Relaxed structures: Pd4GeSi3

Biaxial strain was applied to Pd4GeSi3 in the (010) plane. Positive strain is tensile. Indices refer to the conventional cell of the ordered crystal (Pm). The atoms and the rest of the lattice relaxed, so that the only stress is the imposed one.

Pd4GeSi3 (Pm), relaxed in r2SCAN (VASP):
{"group": "Pm", "cell": {"a": 5.622, "b": 3.489, "c": 6.173, "beta": 90.03}, "sites": [["Ge", "1b", 0.8227, 0.5, 0.4247], ["Pd", "1a", 0.0081, 0, 0.1834], ["Pd", "1a", 0.4952, 0, 0.305], ["Pd", "1b", 0.4936, 0.5, 0.6982], ["Pd", "1b", 0.9995, 0.5, 0.8113], ["Si", "1a", 0.18, 0, 0.5762], ["Si", "1a", 0.6789, 0, 0.9279], ["Si", "1b", 0.3219, 0.5, 0.0732]]}

Pd4GeSi3 (Pm), -1% biaxial strain in the (010) plane, relaxed in r2SCAN (VASP):
{"group": "Pm", "cell": {"a": 5.565, "b": 3.535, "c": 6.111, "beta": 90.03}, "sites": [["Ge", "1b", 0.8236, 0.5, 0.4219], ["Pd", "1a", 0.0084, 0, 0.1829], ["Pd", "1a", 0.4965, 0, 0.306], ["Pd", "1b", 0.493, 0.5, 0.6972], ["Pd", "1b", 0.9985, 0.5, 0.812], ["Si", "1a", 0.1793, 0, 0.5789], ["Si", "1a", 0.6778, 0, 0.9251], ["Si", "1b", 0.3228, 0.5, 0.0759]]}

Pd4GeSi3 (Pm), -1% biaxial strain in the (010) plane, relaxed in PBE (VASP):
{"group": "Pm", "cell": {"a": 5.621, "b": 3.544, "c": 6.167, "beta": 90.01}, "sites": [["Ge", "1b", 0.8232, 0.5, 0.4219], ["Pd", "1a", 0.0097, 0, 0.1819], ["Pd", "1a", 0.4962, 0, 0.306], ["Pd", "1b", 0.4919, 0.5, 0.6974], ["Pd", "1b", 0.9977, 0.5, 0.8124], ["Si", "1a", 0.1805, 0, 0.5794], ["Si", "1a", 0.6789, 0, 0.9252], ["Si", "1b", 0.3219, 0.5, 0.0758]]}

Pd4GeSi3 (Pm), -2% biaxial strain in the (010) plane, relaxed in r2SCAN (VASP):
{"group": "Pm", "cell": {"a": 5.509, "b": 3.581, "c": 6.049, "beta": 90.03}, "sites": [["Ge", "1b", 0.8247, 0.5, 0.4189], ["Pd", "1a", 0.0088, 0, 0.1823], ["Pd", "1a", 0.4977, 0, 0.307], ["Pd", "1b", 0.4923, 0.5, 0.6963], ["Pd", "1b", 0.9976, 0.5, 0.8128], ["Si", "1a", 0.1784, 0, 0.5818], ["Si", "1a", 0.6767, 0, 0.9222], ["Si", "1b", 0.3238, 0.5, 0.0788]]}

Pd4GeSi3 (Pm), -2% biaxial strain in the (010) plane, relaxed in PBE (VASP):
{"group": "Pm", "cell": {"a": 5.565, "b": 3.592, "c": 6.104, "beta": 90.01}, "sites": [["Ge", "1b", 0.8242, 0.5, 0.4187], ["Pd", "1a", 0.0099, 0, 0.1814], ["Pd", "1a", 0.4974, 0, 0.307], ["Pd", "1b", 0.4913, 0.5, 0.6965], ["Pd", "1b", 0.9969, 0.5, 0.8132], ["Si", "1a", 0.1797, 0, 0.5824], ["Si", "1a", 0.6778, 0, 0.9221], ["Si", "1b", 0.3229, 0.5, 0.0788]]}

Pd4GeSi3 (Pm), -3% biaxial strain in the (010) plane, relaxed in r2SCAN (VASP):
{"group": "Pm", "cell": {"a": 5.453, "b": 3.63, "c": 5.988, "beta": 90.03}, "sites": [["Ge", "1b", 0.8258, 0.5, 0.4157], ["Pd", "1a", 0.0092, 0, 0.1818], ["Pd", "1a", 0.4989, 0, 0.3079], ["Pd", "1b", 0.4916, 0.5, 0.6955], ["Pd", "1b", 0.9966, 0.5, 0.8135], ["Si", "1a", 0.1775, 0, 0.5848], ["Si", "1a", 0.6755, 0, 0.9189], ["Si", "1b", 0.3249, 0.5, 0.0818]]}

Pd4GeSi3 (Pm), -3% biaxial strain in the (010) plane, relaxed in PBE (VASP):
{"group": "Pm", "cell": {"a": 5.508, "b": 3.642, "c": 6.042, "beta": 90.01}, "sites": [["Ge", "1b", 0.8252, 0.5, 0.4153], ["Pd", "1a", 0.0102, 0, 0.1808], ["Pd", "1a", 0.4987, 0, 0.308], ["Pd", "1b", 0.4907, 0.5, 0.6957], ["Pd", "1b", 0.9959, 0.5, 0.8139], ["Si", "1a", 0.1787, 0, 0.5856], ["Si", "1a", 0.6766, 0, 0.9187], ["Si", "1b", 0.3239, 0.5, 0.0821]]}

Pd4GeSi3 (Pm), -3% biaxial strain in the (010) plane, other dimensions held, relaxed in r2SCAN (VASP):
{"group": "Pm", "cell": {"a": 5.453, "b": 3.49, "c": 5.988, "beta": 90.03}, "sites": [["Ge", "1b", 0.8272, 0.5, 0.4209], ["Pd", "1a", 0.0114, 0, 0.1813], ["Pd", "1a", 0.5002, 0, 0.3092], ["Pd", "1b", 0.4899, 0.5, 0.6937], ["Pd", "1b", 0.9949, 0.5, 0.8144], ["Si", "1a", 0.1756, 0, 0.5797], ["Si", "1a", 0.6741, 0, 0.9241], ["Si", "1b", 0.3267, 0.5, 0.0768]]}

Pd4GeSi3 (Pm), -3% biaxial strain in the (010) plane, other dimensions held, relaxed in PBE (VASP):
{"group": "Pm", "cell": {"a": 5.508, "b": 3.492, "c": 6.042, "beta": 90.01}, "sites": [["Ge", "1b", 0.8266, 0.5, 0.4213], ["Pd", "1a", 0.0125, 0, 0.1805], ["Pd", "1a", 0.5001, 0, 0.3091], ["Pd", "1b", 0.4889, 0.5, 0.6938], ["Pd", "1b", 0.9941, 0.5, 0.8147], ["Si", "1a", 0.1767, 0, 0.5797], ["Si", "1a", 0.6751, 0, 0.9245], ["Si", "1b", 0.326, 0.5, 0.0763]]}
